Crystal record: FePd6In (P4/mmm)

This crystal was derived from FePd6Au (P4/mmm; itself made from FePd3 by substitution) by replacing Au by In.

Quantum ESPRESSO relaxed the cell in PBE, with SPMS 1.0 norm-conserving PBE pseudopotentials, cutoffs of 60 Ry for the orbitals and 240 Ry for the density, and Gaussian smearing of 0.1 eV. That geometry also served for LDA (VASP). A copy was also relaxed with the machine-learned potential PET-OMat-S.

Computing times, on virtual CPUs of a shared server
Method | k-points | One run
PBE (Quantum ESPRESSO) | 9×9×5 | 4 min on 8 CPUs
LDA (VASP) | 9×9×5 | not given
revTPSS (VASP) | 9×9×5 | not given
PET-OMat-S | n/a | under 1 s on 1 CPU
One run is the wall time to compute the 8-atom cell from scratch, at fixed geometry with those k-points, plus any analysis of its bands, orbitals and charges, which differs between methods.

The density of states is a broadened average over interpolated bands, and can be 20% or more from the value at the Fermi level itself. The spins were started parallel, and another order may lie lower.

data_FePd6In
_symmetry_space_group_name_H-M 'P4/mmm'
_symmetry_Int_Tables_number 123
_cell_length_a 3.981
_cell_length_b 3.981
_cell_length_c 7.887
_cell_angle_alpha 90
_cell_angle_beta 90
_cell_angle_gamma 90
loop_
_atom_site_label
_atom_site_fract_x
_atom_site_fract_y
_atom_site_fract_z
Fe1 0 0 0
Pd1 0.5 0.5 0
Pd2 0 0.5 0.2375
Pd3 0.5 0.5 0.5
In1 0 0 0.5

Property | PBE | PET-OMat-S | LDA
Formation energy (eV/atom) | −0.267 | −0.274 | n/a
Spin moment per atom (μB) | 0.55 | n/a | 0.52
Volume per atom (Å³) | 15.62 | 15.55 | n/a
Bulk modulus (GPa) | n/a | 146 | n/a
Density of states at E_F (states/eV per atom) | 0.72 | n/a | 0.80

It has no band gap in PBE, and the states at the Fermi level are mainly Pd d.

At 0 K, PET-OMat-S finds no imaginary vibration in a supercell of 32 atoms.